In2GaSb3 (C222)

This crystal was modelled from In2GaSb3 (I-4m2; itself made from InSb by substitution) by rearranging the Ga and In atoms into a pattern of space group C222.

How was it computed?
The geometry is from PBE (VASP, 450 eV cutoff) under symmetry constraints. Values from the machine-learned potential MACE-MPA-0 follow a separate relaxation.

Computing times, on virtual CPUs of a shared server
Method | k-points | One run
PBE (VASP) | 4×4×4 | 3.8 min on 2 CPUs
MACE-MPA-0 | n/a | under 1 s on 1 CPU
One run is the wall time to compute the 12-atom cell from scratch, at fixed geometry with those k-points, plus any analysis of its bands, orbitals and charges, which differs between methods.

Where are the atoms?
The crystal is orthorhombic (C222). Its primitive cell in extended XYZ format, in Å:
12
Lattice="4.5903 4.5903 0 4.6049 -4.6049 0 -2.2952 -2.2952 -9.7282" pbc="T T T"
Ga 2.295 2.295 -0.024
Ga 0 0 -3.219
In 2.302 -2.302 -0.05
In 4.598 -0.007 -3.193
In 2.295 2.295 -6.485
In 2.302 -2.302 -6.485
Sb 2.223 -0.016 -8.182
Sb 2.382 -4.589 -8.182
Sb 0.016 -2.223 -4.789
Sb 4.589 -2.382 -4.789
Sb 2.205 0.09 -1.621
Sb 6.99 -0.105 -1.621

In has 4 Sb at 2.85 to 2.87 Å; Ga has 4 Sb at 2.72 Å.

What does the calculation predict?
Property | Method and value
Formation energy (eV/atom) | PBE gives −0.126, MACE-MPA-0 gives −0.129
Volume per atom (Å³) | PBE gives 34.27, MACE-MPA-0 gives 33.88
Bulk modulus (GPa) | MACE-MPA-0 gives 44

It has no band gap in PBE.

What is known of its stability?
At 0 K, MACE-MPA-0 finds no imaginary vibration in a supercell of 48 atoms. In PBE another ordering, of space group C2221, lies 3 meV/atom lower.